Computed properties of MnAlPb (Pnma)

MnAlPb was derived from MnAlSi (Pnma) by replacing Si by Pb.

Method
We optimised the atoms and lattice with plane-wave r2SCAN in our DFT code, keeping the symmetry. For comparison we relaxed it with the hybrid HSE06 (our DFT code).

Computing times, on virtual CPUs of a shared Intel Xeon server
Method | k-points | One run
r2SCAN (our DFT code) | 6×11×4 | 2.2 min on 6 CPUs
SCAN (VASP) | 6×11×4 | not given
HSEsol (our DFT code) | 6×10×4 | 2.7 min on 16 CPUs
HSE06 (our DFT code) | 6×10×4 | 3.2 min on 16 CPUs
One run is the wall time to compute the 12-atom cell from scratch, at fixed geometry with those k-points, plus any analysis of its bands, orbitals and charges, which differs between methods.

The cell's proportions changed by 40% as it relaxed. A machine-learned potential finds that this structure, once disturbed, distorts and gains at least 37 meV per atom. The formation energy's elemental references include antiferromagnetic fcc Mn. Bulk MnAlPb was computed with parallel spins. At its relaxed geometry under PBEsol, the lower of two antiparallel starts ends about 30 meV per magnetic atom higher, and no other order was tried. That test may not hold for r2SCAN, which finds much larger moments.

Structure
The crystal is orthorhombic (Pnma). Its primitive cell in POSCAR format:
MnAlPb
1.0
6.9396 0 0
0 3.0748 0
0 0 11.6701
Al Pb Mn
4 4 4
Direct
0.637 0.25 0.1532
0.363 0.75 0.8468
0.863 0.75 0.6532
0.137 0.25 0.3468
0.7338 0.25 0.4231
0.2662 0.75 0.5769
0.7662 0.75 0.9231
0.2338 0.25 0.0769
0.5706 0.25 0.7025
0.4294 0.75 0.2975
0.9294 0.75 0.2025
0.0706 0.25 0.7975

Stability
At 0 K, r2SCAN finds no imaginary vibration at the zone centre. In r2SCAN it is unstable against its elements.

Properties
Property | Method and value
Formation energy (eV/atom) | r2SCAN gives 0.157, HSE06 gives 0.174
Spin moment per atom (μB) | r2SCAN gives 1.15, HSE06 gives 1.35
Volume per atom (Å³) | r2SCAN gives 20.75, HSE06 gives 21.94

It has no band gap in r2SCAN. It has none in HSEsol or HSE06 either. PBEsol in our DFT code disagrees on the volume per atom, giving 18.95 Å³. The machine-learned potential PET-OMat-S has no result, as it relaxes the crystal to another structure.